Relaxed structures: VCoSi

Films of VCoSi with (110) faces were cut to different thicknesses. Each has the bulk's composition, and bare surfaces. Indices refer to the conventional cell of the ordered crystal (F-43m). The in-plane lattice was held at the bulk's, and all atoms relaxed.

The (110) surface of VCoSi (F-43m), 3.8 Å film, relaxed in PBE:
6
Lattice="5.4188 0 0 0 3.8317 0 0 0 14.9158" pbc="T T F"
Si 1.349 0 6.491
V 4.113 0 6.633
Co 2.666 1.916 6.562
V 1.403 1.916 8.283
Co 5.376 0 8.354
Si 4.059 1.916 8.425

The (110) surface of VCoSi (F-43m), 15.3 Å film, relaxed in PBE:
24
Lattice="5.4188 0 0 0 3.8317 0 0 0 26.4108" pbc="T T F"
Si 1.435 0 6.542
V 4.106 0 6.55
Co 2.732 1.916 6.588
Co 5.384 0 8.403
V 1.342 1.916 8.392
Si 4.052 1.916 8.428
Si 1.339 0 10.328
V 4.046 0 10.338
Co 2.7 1.916 10.335
Co 5.403 0 12.246
V 1.341 1.916 12.245
Si 4.051 1.916 12.25
Si 1.341 0 14.16
V 4.051 0 14.165
Co 2.694 1.916 14.165
Co 5.409 0 16.075
V 1.337 1.916 16.073
Si 4.048 1.916 16.082
Si 1.343 0 17.983
V 4.052 0 18.019
Co 2.674 1.916 18.008
Co 0.023 0 19.823
V 1.397 1.916 19.861
Si 4.144 1.916 19.869
